Relaxed structures: C

Sheets with different numbers of (0001) layers were taken from layered C, stacked as in the bulk. Each sheet stands free in vacuum, and its atoms and in-plane lattice relaxed.

A sheet of C (R-3m), 2 layers, relaxed in rev-vdW-DF2 (VASP):
4
Lattice="2.4654 0 0 -1.2327 2.1351 0 0 0 16.5306" pbc="T T F"
C 0 0 6.52
C 0 1.423 6.52
C 0 0 10.01
C 0 1.423 10.01

A sheet of C (R-3m), 4 layers, relaxed in rev-vdW-DF2 (VASP):
8
Lattice="2.4655 0 0 -1.2327 2.1352 0 0 0 23.3865" pbc="T T F"
C 0 0 6.545
C 0 1.423 6.545
C 0 0 10.032
C 0 1.423 10.033
C 1.233 0.712 13.355
C 0 1.423 13.354
C 1.233 0.712 16.841
C 0 1.423 16.841
